Computed properties of Ga3In2Sb5 (Imm2)

This crystal was built from Ga3Al2N5 (Imm2; itself made from GaN by substitution) by replacing N by Sb, then replacing Al by In.

Method
We optimised the atoms and lattice with plane-wave PBEsol in VASP, keeping the symmetry. We then ran r2SCAN (VASP) on the result. For comparison we relaxed it with the machine-learned potential PET-MAD-S 1.6.

Computing times, on virtual CPUs of a shared server
Method | k-points | One run
PBEsol (VASP) | 5×5×5 | 3.2 min on 2 CPUs
r2SCAN (VASP) | 5×5×5 | 8.4 min on 2 CPUs
PET-MAD-S 1.6 | n/a | under 1 s on 1 CPU
One run is the wall time to compute the 10-atom cell from scratch, at fixed geometry with those k-points, plus any analysis of its bands, orbitals and charges, which differs between methods.

Properties
Band gap (eV): PBEsol gives 0.00, r2SCAN gives 0.21
Formation energy (eV/atom): PBEsol gives −0.089, PET-MAD-S 1.6 gives −0.224
Volume per atom (Å³): PBEsol gives 30.90, PET-MAD-S 1.6 gives 31.26
Bulk modulus (GPa): PET-MAD-S 1.6 gives 45

It has no band gap in PBEsol.

Stability
At 0 K, PET-MAD-S 1.6 finds no imaginary vibration in a supercell of 80 atoms.

Structure
The crystal is orthorhombic (Imm2). Its primitive cell in POSCAR format:
Ga3In2Sb5
1.0
-4.4454 0 0
0 0 -6.2713
2.2227 -11.0832 -3.1356
Sb In Ga
5 2 3
Direct
0.2942 0.4418 0.5885
0.7058 0.0303 0.4115
0.1 0.6701 0.2
0.5 0.2373 0
0.9 0.8701 0.8
0.6028 0.3968 0.2057
0.3972 0.6025 0.7943
0.7995 0.1999 0.599
0.2005 0.7988 0.401
0 0.0024 0

In has 4 Sb at 2.80 to 2.82 Å; Ga has 4 Sb at 2.65 to 2.68 Å.